Computed properties of Co12Ag3Pd (P-6m2)

This crystal was derived from Co3Cu (P3m1; itself made from Co by substitution) by replacing 25% of the Cu by Pd in an ordered pattern, then replacing Cu by Ag.

VASP relaxed the cell in PBEsol, with PBE PAW potentials (Co, Pd, Ag), a 500 eV cutoff, Gaussian smearing of 0.1 eV. That geometry also served for r2SCAN (GPAW). A copy was also relaxed with the machine-learned potential MACE-MPA-0.

Computing times, on virtual CPUs of a shared Intel Xeon server
Method | k-points | One run
PBEsol (VASP) | 8×8×4 | not given
r2SCAN (GPAW) | 8×8×4 | 30 min on 8 CPUs
TASK (VASP) | 8×8×4 | not given
MACE-MPA-0 | n/a | under 1 s on 1 CPU
PBEsol+DMFT (w2dynamics) | 8×8×4 | not given
One run is the wall time to compute the 16-atom cell from scratch, at fixed geometry with those k-points, plus any analysis of its bands, orbitals and charges, which differs between methods. DMFT's k-points and times are for primitive cells, which can have fewer atoms, and one run covers its bands and all the iterations of its loop.

The spins were started parallel, and another order may lie lower.

The crystal is hexagonal (P-6m2). Its primitive cell in fractional coordinates:
a, b, c = 5.159, 5.159, 8.286 Å; α, β, γ = 90°, 90°, 120°
Co 0.332 0.168 0.1032
Co 0.332 0.664 0.1032
Co 0.836 0.168 0.1032
Co 0.8333 0.6667 0.0998
Co 0.332 0.168 0.6468
Co 0.332 0.664 0.6468
Co 0.836 0.168 0.6468
Co 0.8333 0.6667 0.6502
Co 0.1667 0.3333 0.875
Co 0.1681 0.834 0.875
Co 0.666 0.3319 0.875
Co 0.666 0.834 0.875
Pd 0.1667 0.3333 0.375
Ag 0.1665 0.8333 0.375
Ag 0.6667 0.3335 0.375
Ag 0.6667 0.8333 0.375

Property | Method and value
Formation energy (eV/atom) | PBEsol gives 0.222, MACE-MPA-0 gives 0.209
Spin moment per atom (μB) | PBEsol gives 1.22, r2SCAN gives 1.36
Volume per atom (Å³) | PBEsol gives 11.94, MACE-MPA-0 gives 12.68
Bulk modulus (GPa) | MACE-MPA-0 gives 161

It has no band gap in PBEsol, and the states at the Fermi level are mainly Co d. Dynamical mean-field theory (PBEsol+DMFT in w2dynamics; U = 7.3 eV and J = 0.88 eV on Co d; U = 5.1 eV and J = 0.7 eV on Pd d) describes the paramagnet at 600 K. Such results depend on U and J. The paramagnet is a metal whose quasiparticles are damped, so its mass enhancement is rough. It has a mass enhancement of 2.6 and unscreened d moments of up to 1.0 μB.

At 0 K, MACE-MPA-0 finds no imaginary vibration in a supercell of 64 atoms. In PBEsol it is unstable against its elements.